Relaxed structures: TaZrN

Films of TaZrN with (100) faces were cut to different thicknesses. Each has the bulk's composition, and bare surfaces. The in-plane lattice was held at the bulk's, and all atoms relaxed.

The (100) surface of TaZrN (P4/nmm), 4.6 Å film, relaxed in PBEsol (VASP):
9
Lattice="3.079 0 0 0 9.1571 0 0 0 16.0788" pbc="T T F"
N 0 3.483 6.497
Zr 0 1.367 6.589
Ta 0 5.466 6.616
Ta 1.54 3.468 8.039
N 1.54 5.652 8.039
Zr 1.54 7.893 8.039
Zr 0 1.367 9.489
Ta 0 5.466 9.462
N 0 3.483 9.582

The (100) surface of TaZrN (P4/nmm), 6.2 Å film, relaxed in PBEsol (VASP):
12
Lattice="3.079 0 0 0 9.1571 0 0 0 17.6182" pbc="T T F"
Zr 0 1.437 6.595
N 0 3.55 6.578
Ta 0 5.54 6.584
N 1.54 5.713 7.941
Ta 1.54 3.529 8.108
Zr 1.54 7.951 8.06
Ta 0 5.628 9.511
Zr 0 1.207 9.558
N 0 3.444 9.677
Ta 1.54 3.617 11.034
N 1.54 5.607 11.04
Zr 1.54 7.72 11.023

The (100) surface of TaZrN (P4/nmm), 7.7 Å film, relaxed in PBEsol (VASP):
15
Lattice="3.079 0 0 0 9.1571 0 0 0 19.1577" pbc="T T F"
N 0 3.498 6.506
Zr 0 1.401 6.552
Ta 0 5.483 6.608
Ta 1.54 3.483 8.05
N 1.54 5.681 8.032
Zr 1.54 7.903 8.023
Zr 0 1.187 9.579
N 0 3.42 9.579
Ta 0 5.608 9.579
Ta 1.54 3.483 11.108
N 1.54 5.681 11.126
Zr 1.54 7.903 11.135
Ta 0 5.483 12.55
Zr 0 1.401 12.606
N 0 3.498 12.651
